Relaxed structures from a DFT study of Sb on Zr's site in ZrSiO4 (I41/amd)

They can include metastable forms and reference structures, such as a clean host or a free molecule. Learned potentials proposed many of the starting structures, and made any amorphous part.

A periodic cell (O168SbSi42Zr41, atomic moments summing to 0.9 μB), relaxed in r2SCAN:
252
Lattice="-13.2452 0 5.988 -6.6226 -13.2452 0 3.3113 3.3113 14.9701" pbc="T T T"
O -4.504 -8.279 0.352
Si -3.312 -4.967 0.748
O -6.622 -10.398 1.145
O -6.623 -12.814 1.178
O -9.933 -12.81 1.82
O -3.307 -6.185 1.824
O -3.312 -3.747 1.82
Zr -3.311 -1.655 2.245
Si -6.623 -11.595 2.251
Si -6.623 -4.96 2.25
O -7.86 -8.279 2.707
O -5.386 -8.279 2.708
O -5.403 -1.654 2.67
O -1.219 -1.656 2.67
O -12.028 -11.589 3.32
O -7.843 -11.586 3.32
O -7.843 -4.97 3.32
O -5.403 -4.97 3.32
Zr -9.938 -11.587 3.742
Zr -9.937 -4.968 3.742
Zr -3.308 -4.968 3.742
Si -6.622 -1.655 3.743
Si -6.623 -8.278 3.76
O -9.942 -9.5 4.175
O -9.943 -7.055 4.175
O -3.302 -7.056 4.175
O -9.933 -2.877 4.167
O -3.311 -2.875 4.166
O -3.311 -0.435 4.166
O -13.248 -9.498 4.816
O -6.622 -9.499 4.83
O -13.247 -7.059 4.816
O -6.623 -7.057 4.83
O -6.623 -2.876 4.814
O -6.623 -0.436 4.815
O 0 -0.434 4.814
Zr -13.245 -11.589 5.241
Zr -6.622 -11.586 5.246
Si -9.935 -8.278 5.243
Zr -13.245 -4.969 5.241
Zr -6.623 -4.969 5.245
Si -9.934 -1.657 5.239
Si -3.311 -1.655 5.238
O -17.774 -11.593 5.661
O -15.336 -11.589 5.665
O -11.154 -11.59 5.665
O -8.715 -11.59 5.664
O -11.154 -4.965 5.666
O -8.716 -4.965 5.665
O -4.531 -4.965 5.663
O -2.09 -4.964 5.664
O -15.334 -8.278 6.309
O -11.154 -8.278 6.316
O -8.716 -8.278 6.316
O -4.528 -8.279 6.316
O -11.153 -1.658 6.312
O -8.714 -1.656 6.312
O -4.531 -1.655 6.31
O -2.092 -1.655 6.311
Si -16.557 -11.589 6.737
Si -9.934 -11.588 6.736
Zr -13.242 -8.278 6.739
Zr -6.622 -8.278 6.741
Si -9.935 -4.967 6.737
Si -3.311 -4.966 6.735
Zr -13.245 -1.66 6.736
Zr -6.623 -1.654 6.737
O -13.244 -10.369 7.162
O -6.623 -10.371 7.167
O -13.245 -6.187 7.162
O -6.625 -6.186 7.165
O -13.245 -3.749 7.162
O -6.625 -3.745 7.161
O -6.623 0.437 7.161
O 0 0.435 7.162
O -16.552 -10.372 7.812
O -9.933 -10.37 7.81
O -9.934 -6.186 7.81
O -3.311 -6.186 7.807
O -9.934 -3.747 7.81
O -3.312 -3.747 7.806
O -9.935 0.435 7.808
O -3.311 0.437 7.808
Si -13.244 -11.589 8.234
Zr -16.551 -8.279 8.247
Zr -9.933 -8.278 8.235
Zr -3.31 -8.279 8.234
Si -13.244 -4.968 8.234
Si -6.625 -4.964 8.233
Zr -9.933 -1.655 8.233
Zr -3.312 -1.654 8.233
Si 0 1.654 8.236
O -14.459 -8.278 8.659
O -12.022 -8.277 8.66
O -7.841 -8.278 8.661
O -5.403 -8.278 8.66
O -12.025 -1.656 8.658
O -7.842 -1.654 8.658
O -5.404 -1.654 8.657
O -1.219 -1.655 8.657
O -18.648 -11.587 9.308
O -14.463 -11.59 9.307
O -12.025 -11.589 9.306
O -14.463 -4.966 9.307
O -12.025 -4.967 9.307
O -7.844 -4.965 9.307
O -5.404 -4.965 9.302
O -1.22 1.654 9.308
O 1.22 1.654 9.308
Zr -16.552 -11.587 9.73
Si -13.241 -8.278 9.733
Si -6.622 -8.279 9.733
Zr -9.934 -4.966 9.731
Zr -3.312 -4.967 9.725
Si -13.245 -1.656 9.73
Si -6.623 -1.653 9.73
Si 0 -1.655 9.73
Zr -3.311 1.657 9.73
O -16.547 -9.501 10.163
O -9.933 -9.497 10.156
O -9.933 -7.057 10.157
O -3.311 -7.061 10.152
O -9.934 -2.874 10.155
O -3.312 -2.873 10.151
O -9.934 -0.435 10.155
O -3.312 -0.433 10.152
O -13.242 -9.497 10.805
O -6.624 -9.499 10.804
O -13.242 -7.058 10.804
O -6.624 -7.059 10.805
O -13.245 -2.874 10.803
O -6.624 -2.873 10.803
O -6.624 -0.434 10.802
O 0.001 -0.436 10.802
Si -16.553 -8.278 11.231
Si -9.933 -8.277 11.228
Si -3.311 -8.281 11.224
Zr -13.245 -4.967 11.227
Zr -6.621 -4.966 11.223
Si -9.934 -1.655 11.227
Si -3.311 -1.653 11.224
Zr -6.622 1.657 11.228
Zr 0 1.655 11.228
O -4.533 -4.967 11.636
O -2.09 -4.967 11.636
O -17.775 -11.592 11.652
O -15.335 -11.591 11.653
O -11.153 -4.966 11.652
O -8.713 -4.965 11.653
O -4.53 1.658 11.652
O -2.092 1.658 11.652
O 2.092 1.653 11.652
O -15.334 -8.278 12.304
O -11.152 -8.277 12.301
O -8.713 -8.277 12.301
O -4.533 -8.287 12.294
O -11.153 -1.655 12.3
O -8.714 -1.655 12.3
O -4.533 -1.647 12.293
O -2.09 -1.647 12.293
Zr -13.244 -8.278 12.726
Zr -6.621 -8.282 12.726
Si -9.934 -4.966 12.724
Si -3.312 -4.967 12.705
Zr -13.245 -1.655 12.724
Zr -6.622 -1.65 12.724
Zr -0.001 -1.653 12.724
Si -9.933 1.654 12.725
Si -3.311 1.66 12.725
O -6.623 -10.371 13.149
O -13.243 -6.186 13.147
O -6.619 -6.187 13.147
O -13.243 -3.746 13.147
O -6.619 -3.744 13.146
O -6.623 0.438 13.149
O 0 0.437 13.149
O -13.244 -10.369 13.15
O -16.556 -10.372 13.797
O -9.933 -10.366 13.797
O -9.934 -6.185 13.797
O -3.311 -6.201 13.762
O -9.934 -3.746 13.797
O -3.311 -3.732 13.761
O -9.933 0.435 13.797
O -3.311 0.441 13.798
Zr -9.933 -8.276 14.223
Zr -3.311 -8.287 14.211
Si -13.244 -4.966 14.219
Si -6.629 -4.966 14.214
Zr -9.934 -1.655 14.222
Zr -3.312 -1.65 14.212
Si -6.622 1.656 14.222
Si 0 1.655 14.222
O -14.463 -8.278 14.647
O -12.025 -8.277 14.647
O -7.843 -8.276 14.647
O -5.405 -8.281 14.644
O -12.026 -1.655 14.646
O -7.843 -1.656 14.646
O -5.405 -1.651 14.642
O -1.218 -1.652 14.643
O -14.464 -4.966 15.288
O -12.026 -4.966 15.293
O -7.846 -4.966 15.289
O -5.432 -4.967 15.32
O -7.842 1.655 15.294
O -5.402 1.657 15.295
O -1.22 1.657 15.294
O 1.22 1.654 15.294
Si -13.244 -8.279 15.72
Si -6.623 -8.277 15.719
Zr -9.937 -4.966 15.719
Sb -3.312 -4.966 15.72
Si -6.623 -1.655 15.718
Zr -9.934 1.655 15.718
Zr -3.312 1.66 15.719
O -16.556 -9.5 16.14
O -9.934 -9.495 16.144
O -9.935 -7.057 16.144
O -9.935 -2.876 16.143
O -3.311 -2.847 16.116
O -9.934 -0.437 16.144
O -3.311 -0.43 16.147
O -13.243 -9.499 16.791
O -13.244 -7.059 16.792
O -6.627 -7.059 16.794
O -13.245 -2.875 16.79
O -6.627 -2.873 16.794
O -6.623 -0.435 16.791
Si -9.935 -8.276 17.217
Zr -13.249 -4.967 17.209
Zr -6.629 -4.966 17.229
Si -9.935 -1.656 17.216
Zr -6.622 1.655 17.215
O -11.158 -4.967 17.642
O -8.72 -4.966 17.639
O -8.714 1.653 17.64
O -4.53 1.657 17.64
O -15.335 -8.287 18.282
O -11.155 -8.277 18.289
O -11.155 -1.657 18.288
O -8.716 -1.656 18.289
Zr -13.247 -8.283 18.714
Si -9.937 -4.967 18.713
Si -9.934 1.651 18.712
O -13.25 -6.187 19.135
O -13.25 -3.747 19.135
O -6.622 2.873 19.137
O -9.934 0.432 19.785
O -9.934 2.869 19.786
Si -13.24 -4.967 20.204
O -12.025 -1.657 20.634

A periodic cell (O64SbSi16Zr15, charge +1), relaxed in HSE06:
96
Lattice="6.6226 -6.6226 5.988 6.6226 6.6226 5.988 -6.6226 -6.6226 5.988" pbc="T T T"
O -1.213 -1.657 2.661
O 1.214 -1.656 2.661
Si 0 -1.657 3.742
Zr 3.313 1.655 3.741
O 3.342 -2.873 4.168
O 3.342 -0.44 4.168
O 0 -2.869 4.823
O 0 -0.443 4.823
Zr 0 -4.971 5.238
Si 3.36 -1.657 5.236
O -4.531 -4.964 5.66
O -2.096 -4.966 5.657
O 2.097 -4.966 5.656
O 4.532 -4.965 5.66
O 2.097 1.653 5.656
O 4.532 1.651 5.66
O 2.157 -1.657 6.327
O 4.605 -1.657 6.33
Si -3.312 -4.967 6.736
Si 3.313 -4.967 6.736
Zr 0 -1.657 6.726
Sb 6.623 -1.656 6.735
Si 3.313 1.654 6.736
Zr 6.623 4.966 6.745
O 0 -6.183 7.15
O 6.623 -6.122 7.144
O 6.623 -3.674 7.142
O 6.623 0.361 7.142
O 6.623 2.81 7.144
O 0 -3.746 7.155
O -3.313 -6.183 7.815
O 3.314 -6.182 7.815
O -3.315 -3.748 7.812
O 3.315 -3.748 7.812
O 3.315 0.434 7.812
O 3.313 2.869 7.815
Zr -3.308 -8.279 8.232
Zr 3.308 -8.28 8.233
Si 0 -4.967 8.226
Si 6.623 -4.919 8.235
Si 6.623 1.607 8.235
Zr 3.294 -1.656 8.25
O -1.211 -1.657 8.648
O 1.212 -1.657 8.648
O 5.431 -1.657 8.6
O 7.813 -1.657 8.599
O -1.213 -8.279 8.665
O 1.214 -8.279 8.665
O -1.211 -4.974 9.31
O 1.212 -4.974 9.31
O 5.407 -4.938 9.304
O 7.839 -4.938 9.304
O 5.406 1.625 9.303
O 7.839 1.625 9.304
Si 0 -8.28 9.735
Zr 3.31 -4.967 9.731
Si 0 -1.657 9.73
Si 6.622 -1.656 9.725
Zr 3.311 1.654 9.73
Zr 9.935 1.654 9.729
O 3.317 -2.868 10.15
O 9.928 -2.868 10.149
O 9.928 -0.445 10.15
O 3.282 -9.496 10.156
O 3.282 -7.063 10.156
O 3.317 -0.445 10.15
O 0 -2.868 10.812
O 6.623 -2.87 10.795
O 0 -0.445 10.812
O 6.623 -0.443 10.795
O 0 -9.471 10.859
O 0 -7.089 10.861
Zr 0.001 -11.608 11.209
Si 3.264 -8.279 11.224
Zr 0.001 -4.951 11.211
Zr 6.623 -4.965 11.228
Si 3.311 -1.657 11.234
Si 9.935 -1.657 11.234
O 2.091 -4.971 11.648
O 4.527 -4.97 11.644
O 2.018 -8.279 12.317
O 4.467 -8.279 12.315
O 2.09 -1.656 12.305
O 4.528 -1.657 12.31
O 8.719 -1.656 12.31
O 11.156 -1.656 12.305
Si 3.31 -4.969 12.724
Zr 6.623 -1.656 12.724
O 6.623 -6.19 13.143
O 6.623 -3.752 13.138
O 3.308 -6.189 13.799
O 3.31 -3.753 13.803
Zr 3.329 -8.279 14.237
Si 6.623 -4.969 14.214
O 5.411 -4.962 15.298
O 7.835 -4.962 15.298

A periodic cell (O64SbSi16Zr15, charge -1), relaxed in HSE06:
96
Lattice="6.6226 -6.6226 5.988 6.6226 6.6226 5.988 -6.6226 -6.6226 5.988" pbc="T T T"
O -1.222 -1.658 2.675
O 1.222 -1.657 2.676
Si 0 -1.657 3.741
Zr 3.316 1.659 3.743
O 3.297 -2.871 4.154
O 3.296 -0.441 4.152
O 0 -2.877 4.809
O 0 -0.437 4.808
Zr 0 -4.964 5.246
Si 3.255 -1.655 5.231
O -4.522 -4.972 5.654
O -2.093 -4.965 5.664
O 2.095 -4.965 5.664
O 4.521 -4.971 5.654
O 2.093 1.652 5.663
O 4.522 1.658 5.654
O 2.029 -1.657 6.292
O 4.41 -1.654 6.35
Si -3.312 -4.967 6.735
Si 3.313 -4.966 6.736
Zr 0 -1.654 6.739
Sb 6.623 -1.655 6.731
Si 3.312 1.653 6.734
Zr 6.625 4.966 6.735
O 6.625 -3.872 7.121
O 0.001 -3.752 7.15
O 6.624 0.559 7.121
O 6.622 -6.251 7.18
O 0.001 -6.179 7.167
O 6.623 2.936 7.18
O -3.314 -6.185 7.807
O 3.314 -6.185 7.808
O -3.309 -3.759 7.818
O 3.308 -3.758 7.819
O 3.308 0.447 7.818
O 3.315 2.871 7.807
Zr -3.316 -8.281 8.221
Zr 3.315 -8.28 8.227
Si 0.001 -4.959 8.235
Si 6.623 -5.025 8.24
Zr 3.32 -1.655 8.231
Si 6.624 1.712 8.242
O -1.224 -8.278 8.615
O 1.224 -8.279 8.615
O -1.218 -1.657 8.656
O 1.218 -1.657 8.656
O 5.347 -1.657 8.791
O 7.899 -1.656 8.79
O 5.408 -4.982 9.318
O 7.838 -4.984 9.318
O -1.224 -4.939 9.297
O 1.225 -4.939 9.296
O 5.407 1.669 9.318
O 7.84 1.669 9.319
Si 0 -8.279 9.687
Zr 3.31 -4.964 9.732
Si 0 -1.657 9.729
Zr 3.308 1.651 9.731
Zr 9.94 1.652 9.728
Si 6.623 -1.657 9.773
O 3.326 -9.496 10.142
O 3.327 -7.063 10.142
O 3.282 -2.881 10.161
O 9.964 -2.881 10.162
O 3.282 -0.432 10.162
O 9.964 -0.432 10.163
O -0.001 -9.555 10.671
O 0.001 -7.004 10.672
O -0.001 -2.873 10.803
O 6.624 -2.881 10.846
O -0.001 -0.441 10.804
O 6.623 -0.433 10.847
Zr -0.001 -11.583 11.227
Si 3.368 -8.279 11.218
Zr 0.001 -4.975 11.227
Zr 6.621 -4.973 11.237
Si 3.303 -1.657 11.223
Si 9.943 -1.657 11.224
O 2.102 -4.965 11.642
O 4.529 -4.971 11.653
O 2.214 -8.278 12.337
O 4.594 -8.28 12.279
O 2.095 -1.656 12.309
O 4.523 -1.656 12.29
O 8.723 -1.656 12.292
O 11.15 -1.657 12.31
Si 3.31 -4.969 12.725
Zr 6.622 -1.658 12.724
O 6.624 -6.183 13.139
O 6.624 -3.756 13.157
O 3.314 -6.178 13.806
O 3.308 -3.75 13.796
Zr 3.302 -8.279 14.218
Si 6.623 -4.977 14.224
O 5.398 -4.997 15.285
O 7.848 -4.997 15.286

A periodic cell (O64SbSi16Zr15, net moment 1 μB), relaxed in HSE06:
96
Lattice="6.6226 -6.6226 5.988 6.6226 6.6226 5.988 -6.6226 -6.6226 5.988" pbc="T T T"
O -1.217 -1.657 2.667
O 1.216 -1.657 2.668
Si -0.001 -1.657 3.742
Zr 3.314 1.657 3.743
O 3.315 -2.872 4.16
O 3.315 -0.442 4.159
O -0.001 -2.873 4.817
O -0.001 -0.441 4.817
Zr 0 -4.969 5.243
Si 3.303 -1.657 5.234
O -4.526 -4.969 5.657
O -2.096 -4.966 5.66
O 2.096 -4.965 5.66
O 4.526 -4.969 5.657
O 2.095 1.652 5.66
O 4.526 1.655 5.657
O 2.089 -1.658 6.312
O 4.498 -1.657 6.342
Si -3.312 -4.968 6.736
Si 3.312 -4.967 6.736
Zr 0 -1.655 6.735
Sb 6.625 -1.656 6.735
Si 3.312 1.653 6.736
Zr 6.623 4.965 6.738
O 6.624 -3.781 7.129
O 6.624 0.468 7.13
O 0 -6.181 7.159
O 6.622 -6.19 7.159
O 0 -3.75 7.153
O 6.622 2.876 7.16
O -3.314 -6.184 7.812
O 3.313 -6.184 7.812
O -3.311 -3.754 7.815
O 3.31 -3.754 7.815
O 3.31 0.439 7.814
O 3.313 2.87 7.811
Zr -3.312 -8.28 8.225
Zr 3.311 -8.281 8.226
Si 0 -4.964 8.231
Si 6.623 -4.976 8.237
Zr 3.303 -1.656 8.242
Si 6.623 1.663 8.239
O -1.219 -8.279 8.639
O 1.219 -8.279 8.639
O -1.215 -1.658 8.653
O 1.214 -1.658 8.652
O 5.385 -1.657 8.699
O 7.856 -1.657 8.693
O -1.217 -4.959 9.305
O 1.217 -4.959 9.305
O 5.407 -4.964 9.311
O 7.838 -4.965 9.311
O 5.406 1.651 9.312
O 7.839 1.652 9.312
Si 0 -8.28 9.71
Zr 3.31 -4.965 9.732
Si 0 -1.657 9.729
Si 6.622 -1.657 9.749
Zr 3.309 1.651 9.729
Zr 9.937 1.652 9.728
O 3.308 -9.496 10.148
O 3.308 -7.064 10.148
O 3.3 -2.874 10.155
O 9.942 -2.874 10.154
O 3.3 -0.44 10.156
O 9.942 -0.44 10.155
O 0 -9.514 10.765
O 0 -7.046 10.765
O 0 -2.871 10.807
O 6.624 -2.876 10.82
O 0 -0.444 10.807
O 6.624 -0.438 10.821
Zr 0 -11.601 11.217
Si 3.32 -8.279 11.221
Zr 0 -4.959 11.219
Zr 6.622 -4.968 11.235
Si 3.307 -1.657 11.23
Si 9.938 -1.657 11.229
O 2.096 -4.968 11.645
O 4.528 -4.97 11.648
O 2.123 -8.28 12.329
O 4.532 -8.28 12.301
O 2.092 -1.657 12.307
O 4.526 -1.657 12.3
O 8.721 -1.657 12.302
O 11.153 -1.657 12.306
Si 3.311 -4.969 12.724
Zr 6.623 -1.658 12.723
O 6.623 -6.187 13.142
O 6.623 -3.754 13.148
O 3.312 -6.184 13.802
O 3.309 -3.752 13.8
Zr 3.32 -8.278 14.231
Si 6.622 -4.973 14.219
O 5.405 -4.978 15.293
O 7.84 -4.977 15.293

A periodic cell (O64SbSi16Zr15, charge +1), relaxed in DD-RSH-CAM:
96
Lattice="6.6226 -6.6226 5.988 6.6226 6.6226 5.988 -6.6226 -6.6226 5.988" pbc="T T T"
O -1.205 -1.656 2.66
O 1.206 -1.656 2.66
Si 0 -1.657 3.742
Zr 3.313 1.656 3.741
O 3.346 -2.866 4.169
O 3.346 -0.447 4.169
O 0.001 -2.861 4.823
O 0 -0.451 4.823
Zr 0 -4.972 5.237
Si 3.37 -1.656 5.237
O -4.524 -4.965 5.661
O -2.104 -4.966 5.656
O 2.105 -4.967 5.656
O 4.525 -4.965 5.66
O 2.105 1.653 5.656
O 4.525 1.651 5.66
O 2.175 -1.657 6.329
O 4.616 -1.657 6.325
Si -3.312 -4.967 6.736
Si 3.313 -4.967 6.736
Zr 0 -1.657 6.727
Sb 6.623 -1.656 6.735
Si 3.313 1.653 6.736
Zr 6.623 4.966 6.744
O 0 -6.176 7.149
O 6.623 -6.104 7.143
O 6.623 -3.663 7.147
O 6.623 0.351 7.147
O 6.623 2.792 7.144
O 0 -3.754 7.155
O -3.313 -6.175 7.816
O 3.313 -6.174 7.816
O -3.315 -3.755 7.811
O 3.315 -3.755 7.811
O 3.315 0.441 7.811
O 3.313 2.862 7.815
Zr -3.306 -8.279 8.233
Zr 3.307 -8.28 8.235
Si 0 -4.967 8.226
Si 6.623 -4.91 8.235
Si 6.623 1.597 8.235
Zr 3.296 -1.656 8.25
O -1.205 -1.657 8.648
O 1.205 -1.657 8.648
O 5.441 -1.657 8.593
O 7.803 -1.657 8.592
O -1.205 -8.279 8.669
O 1.205 -8.279 8.669
O -1.203 -4.973 9.311
O 1.204 -4.973 9.31
O 5.414 -4.933 9.302
O 7.832 -4.933 9.303
O 5.414 1.621 9.302
O 7.832 1.621 9.302
Si 0 -8.28 9.74
Zr 3.31 -4.967 9.731
Si 0 -1.657 9.73
Si 6.622 -1.656 9.72
Zr 3.311 1.654 9.73
Zr 9.935 1.654 9.728
O 3.317 -2.86 10.15
O 9.929 -2.86 10.149
O 9.929 -0.453 10.15
O 3.278 -9.488 10.157
O 3.278 -7.07 10.157
O 3.317 -0.453 10.15
O 0 -2.862 10.812
O 6.623 -2.862 10.791
O 0 -0.452 10.812
O 6.623 -0.452 10.791
O 0 -9.461 10.867
O 0 -7.099 10.868
Zr 0.001 -11.606 11.209
Si 3.254 -8.279 11.224
Zr 0.001 -4.953 11.212
Zr 6.623 -4.963 11.227
Si 3.311 -1.656 11.234
Si 9.935 -1.657 11.234
O 2.098 -4.971 11.649
O 4.519 -4.969 11.644
O 2.008 -8.28 12.312
O 4.449 -8.279 12.316
O 2.097 -1.656 12.305
O 4.52 -1.656 12.31
O 8.726 -1.656 12.31
O 11.148 -1.656 12.305
Si 3.31 -4.969 12.724
Zr 6.623 -1.657 12.724
O 6.623 -6.183 13.143
O 6.623 -3.759 13.138
O 3.308 -6.182 13.799
O 3.31 -3.761 13.803
Zr 3.327 -8.279 14.237
Si 6.623 -4.969 14.214
O 5.419 -4.963 15.298
O 7.827 -4.963 15.297

A periodic cell (O64SbSi16Zr15, charge -1), relaxed in DD-RSH-CAM:
96
Lattice="6.6226 -6.6226 5.988 6.6226 6.6226 5.988 -6.6226 -6.6226 5.988" pbc="T T T"
O -1.214 -1.657 2.676
O 1.214 -1.657 2.676
Si 0 -1.657 3.742
Zr 3.316 1.659 3.742
O 3.294 -2.865 4.154
O 3.293 -0.448 4.154
O 0 -2.871 4.808
O 0 -0.443 4.808
Zr 0.001 -4.964 5.249
Si 3.25 -1.656 5.23
O -4.513 -4.97 5.654
O -2.101 -4.965 5.664
O 2.102 -4.965 5.665
O 4.514 -4.97 5.655
O 2.102 1.652 5.665
O 4.514 1.656 5.655
O 2.031 -1.657 6.287
O 4.395 -1.655 6.351
Si -3.312 -4.967 6.736
Si 3.312 -4.967 6.736
Zr 0.001 -1.657 6.741
Sb 6.622 -1.655 6.733
Si 3.312 1.654 6.736
Zr 6.622 4.966 6.73
O 6.624 -3.886 7.119
O 6.623 0.572 7.119
O 6.623 -6.25 7.185
O 0 -6.171 7.168
O 0 -3.76 7.151
O 6.623 2.936 7.184
O -3.314 -6.178 7.807
O 3.314 -6.178 7.807
O -3.309 -3.765 7.817
O 3.31 -3.765 7.817
O 3.309 0.452 7.817
O 3.314 2.865 7.807
Zr -3.316 -8.279 8.224
Zr 3.316 -8.279 8.221
Si 0 -4.959 8.236
Si 6.623 -5.029 8.241
Zr 3.317 -1.656 8.235
Si 6.623 1.716 8.241
O -1.215 -8.279 8.613
O 1.215 -8.279 8.614
O -1.209 -1.656 8.657
O 1.21 -1.657 8.658
O 5.353 -1.657 8.791
O 7.892 -1.656 8.79
O 5.414 -4.986 9.318
O 7.832 -4.987 9.317
O -1.217 -4.942 9.297
O 1.218 -4.942 9.297
O 5.415 1.673 9.317
O 7.831 1.673 9.317
Si 0 -8.279 9.687
Zr 3.308 -4.963 9.729
Si 0 -1.657 9.73
Zr 9.938 1.65 9.731
Zr 3.307 1.65 9.729
Si 6.623 -1.657 9.772
O 3.329 -9.487 10.142
O 3.33 -7.071 10.142
O 3.285 -2.874 10.163
O 9.961 -2.874 10.163
O 3.285 -0.439 10.163
O 9.962 -0.439 10.163
O 0 -9.547 10.671
O 0 -7.012 10.672
O 0.001 -2.867 10.802
O 6.623 -2.871 10.847
O 0.001 -0.447 10.802
O 6.622 -0.442 10.847
Zr 0 -11.586 11.225
Si 3.373 -8.279 11.219
Zr 0 -4.972 11.224
Zr 6.624 -4.972 11.236
Si 3.303 -1.657 11.223
Si 9.943 -1.656 11.224
O 2.109 -4.966 11.642
O 4.521 -4.971 11.652
O 2.228 -8.278 12.339
O 4.593 -8.279 12.276
O 2.104 -1.657 12.31
O 4.514 -1.657 12.291
O 8.731 -1.656 12.291
O 11.142 -1.657 12.309
Si 3.311 -4.969 12.724
Zr 6.624 -1.656 12.723
O 6.623 -6.175 13.138
O 6.623 -3.765 13.156
O 3.314 -6.17 13.805
O 3.309 -3.758 13.795
Zr 3.305 -8.279 14.224
Si 6.623 -4.976 14.224
O 5.405 -4.994 15.284
O 7.84 -4.994 15.285

A periodic cell (O64SbSi16Zr15, net moment 1 μB), relaxed in DD-RSH-CAM:
96
Lattice="6.6226 -6.6226 5.988 6.6226 6.6226 5.988 -6.6226 -6.6226 5.988" pbc="T T T"
O -1.208 -1.657 2.667
O 1.209 -1.657 2.668
Si 0 -1.657 3.742
Zr 3.312 1.655 3.742
O 3.318 -2.865 4.162
O 3.317 -0.449 4.162
O -0.001 -2.866 4.817
O -0.001 -0.449 4.817
Zr 0 -4.968 5.242
Si 3.309 -1.657 5.235
O -4.518 -4.969 5.657
O -2.103 -4.967 5.66
O 2.102 -4.966 5.66
O 4.518 -4.97 5.657
O 2.103 1.652 5.66
O 4.518 1.657 5.657
O 2.101 -1.657 6.312
O 4.497 -1.656 6.341
Si -3.312 -4.968 6.736
Si 3.312 -4.968 6.736
Zr 0 -1.657 6.732
Sb 6.626 -1.657 6.733
Si 3.312 1.654 6.736
Zr 6.623 4.966 6.74
O 6.624 -3.783 7.13
O 6.624 0.468 7.13
O 0 -6.174 7.159
O 6.622 -6.178 7.16
O 0 -3.758 7.154
O 6.622 2.864 7.16
O -3.313 -6.177 7.811
O 3.313 -6.177 7.811
O -3.31 -3.762 7.815
O 3.309 -3.762 7.815
O 3.309 0.448 7.815
O 3.313 2.863 7.812
Zr -3.312 -8.279 8.231
Zr 3.311 -8.279 8.23
Si 0 -4.964 8.231
Si 6.623 -4.97 8.237
Zr 3.306 -1.657 8.24
Si 6.623 1.656 8.236
O -1.209 -8.279 8.641
O 1.21 -8.279 8.641
O -1.207 -1.657 8.653
O 1.205 -1.657 8.652
O 5.396 -1.657 8.692
O 7.844 -1.657 8.685
O -1.21 -4.96 9.305
O 1.209 -4.96 9.305
O 5.414 -4.962 9.31
O 7.831 -4.963 9.31
O 5.415 1.647 9.31
O 7.831 1.649 9.31
Si 0 -8.28 9.715
Zr 3.31 -4.967 9.729
Si 0 -1.657 9.73
Si 6.622 -1.657 9.744
Zr 3.309 1.653 9.73
Zr 9.935 1.653 9.731
O 3.306 -9.488 10.15
O 3.307 -7.071 10.15
O 3.3 -2.866 10.155
O 9.941 -2.866 10.154
O 3.3 -0.447 10.155
O 9.941 -0.448 10.154
O 0.001 -9.503 10.772
O 0.001 -7.057 10.773
O 0.001 -2.863 10.807
O 6.625 -2.866 10.819
O 0.001 -0.451 10.808
O 6.625 -0.448 10.819
Zr 0 -11.597 11.22
Si 3.314 -8.28 11.223
Zr 0 -4.963 11.219
Zr 6.623 -4.968 11.229
Si 3.306 -1.657 11.228
Si 9.938 -1.657 11.228
O 2.105 -4.967 11.645
O 4.519 -4.969 11.648
O 2.125 -8.279 12.328
O 4.52 -8.28 12.301
O 2.102 -1.657 12.308
O 4.517 -1.657 12.299
O 8.729 -1.657 12.302
O 11.145 -1.657 12.305
Si 3.31 -4.969 12.724
Zr 6.623 -1.656 12.724
O 6.622 -6.178 13.141
O 6.622 -3.762 13.147
O 3.313 -6.175 13.803
O 3.309 -3.76 13.8
Zr 3.317 -8.28 14.228
Si 6.622 -4.972 14.22
O 5.413 -4.977 15.294
O 7.832 -4.977 15.294
